Tetragonal MnRhCoAl from first principles

MnRhCoAl was modelled from MnRhCoGa (F-43m) by replacing Ga by Al, then rearranging the Mn and Al atoms into a pattern of space group P-42m.

How was it computed?
The geometry is from PBEsol (420 eV cutoff) under symmetry constraints. Single-point runs followed with the hybrid HSE06. Values from the machine-learned potential MACE-MPA-0 follow a separate relaxation.

Computing times, on virtual CPUs of a shared AMD EPYC server
Method | k-points | One run
PBEsol | 5×5×5 | 97 s on 1 CPU
r2SCAN | 5×5×5 | 88 s on 1 CPU
HSE06 | 5×5×5 | 92 s on 12 CPUs
MACE-MPA-0 | n/a | under 1 s on 1 CPU
PBEsol+DMFT (w2dynamics) | 6×6×6 | not given
One run is the wall time to compute the 16-atom cell from scratch, at fixed geometry with those k-points, plus any analysis of its bands, orbitals and charges, which differs between methods. DMFT's k-points and times are for primitive cells, which can have fewer atoms, and one run covers its bands and all the iterations of its loop.

The formation energy's elemental references include antiferromagnetic fcc Mn. HSE06 tends to make a metal's bands too wide and its moments too large, so a GGA is often nearer to measurement. Bulk MnRhCoAl (P-42m order) was computed with parallel spins. At its relaxed geometry under PBEsol, one antiparallel start ends about 70 meV per magnetic atom higher, and no other order was tried.

Where are the atoms?
The crystal is tetragonal (P-42m). Its primitive cell in POSCAR format:
MnRhCoAl
1.0
0 -5.8177 0
-5.8177 0 0
0 0 -5.8057
Mn Al Co Rh
4 4 4 4
Direct
0 0 0
0 0.5 0.5
0.5 0 0.5
0.5 0.5 0.5
0.5 0.5 0
0.5 0 0
0 0.5 0
0 0 0.5
0.2517 0.2517 0.2536
0.2517 0.7483 0.7464
0.7483 0.2517 0.7464
0.7483 0.7483 0.2536
0.7496 0.7496 0.7512
0.7496 0.2504 0.2488
0.2504 0.7496 0.2488
0.2504 0.2504 0.7512

What does the calculation predict?
Method | Formation energy (eV/atom) | Spin moment per atom (μB) | Volume per atom (Å³) | Bulk modulus (GPa)
PBEsol | −0.433 | 1.02 | 12.28 | 209
HSE06 | n/a | 1.29 | n/a | n/a
MACE-MPA-0 | −0.479 | n/a | 12.94 | 185

It has no band gap in PBEsol, and the states at the Fermi level are mainly Mn d, Co d and Rh d. It has none in HSE06 either. Dynamical mean-field theory (PBEsol+DMFT in w2dynamics; U = 7.3 eV and J = 0.88 eV on Co d; U = 6 eV and J = 0.76 eV on Mn d; U = 4.5 eV and J = 0.67 eV on Rh d) describes the paramagnet at 600 K. Such results depend on U and J. The paramagnet is a bad metal, in which d electrons of Mn scatter too strongly to form quasiparticles, so it has no mass enhancement. It has unscreened d moments of up to 3.6 μB.

What is known of its stability?
At 0 K, PBEsol finds no imaginary vibration at the zone centre. In PBEsol another ordering, of space group F-43m, lies 25 meV/atom lower.